CoCuInAl (P4mm)

This crystal was built from MnCuInAl (P4mm; itself made from Al2MnCu by substitution) by replacing Mn by Co.

How was it computed?
VASP relaxed the cell in PBE, with PBE PAW potentials (Al, Co, Cu, In_d), a 500 eV cutoff, Gaussian smearing of 0.1 eV. That geometry also served for r2SCAN (VASP). A copy was also relaxed with the machine-learned potential PET-OMat-S.

Computing times, on virtual CPUs of a shared server
Method | k-points | One run
PBE (VASP) | 12×12×5 | 2.1 min on 1 CPU
r2SCAN (VASP) | 12×12×5 | 5.7 min on 2 CPUs
PET-OMat-S | n/a | under 1 s on 1 CPU
One run is the wall time to compute the 4-atom cell from scratch, at fixed geometry with those k-points, plus any analysis of its bands, orbitals and charges, which differs between methods.

The density of states is a broadened average over interpolated bands, and can be 20% or more from the value at the Fermi level itself. Bulk CoCuInAl was computed with parallel spins. At its relaxed geometry under PBE, the lower of two antiparallel starts ends within 15 meV per magnetic atom, so the true order is left open.

Where are the atoms?
data_CoCuInAl
_symmetry_space_group_name_H-M 'P4mm'
_symmetry_Int_Tables_number 99
_cell_length_a 3.005
_cell_length_b 3.005
_cell_length_c 6.389
_cell_angle_alpha 90
_cell_angle_beta 90
_cell_angle_gamma 90
loop_
_atom_site_label
_atom_site_fract_x
_atom_site_fract_y
_atom_site_fract_z
Al1 0 0 0.7322
Co1 0.5 0.5 0.54
Cu1 0.5 0.5 0.9652
In1 0 0 0.2626

What does the calculation predict?
Property | PBE | PET-OMat-S | r2SCAN
Formation energy (eV/atom) | −0.141 | −0.141 | n/a
Spin moment per atom (μB) | 0.14 | n/a | 0.18
Volume per atom (Å³) | 14.42 | 14.35 | n/a
Bulk modulus (GPa) | n/a | 113 | n/a
Density of states at E_F (states/eV per atom) | 0.33 | n/a | 0.28

It has no band gap in PBE.

What is known of its stability?
At 0 K, PET-OMat-S finds no imaginary vibration in a supercell of 16 atoms.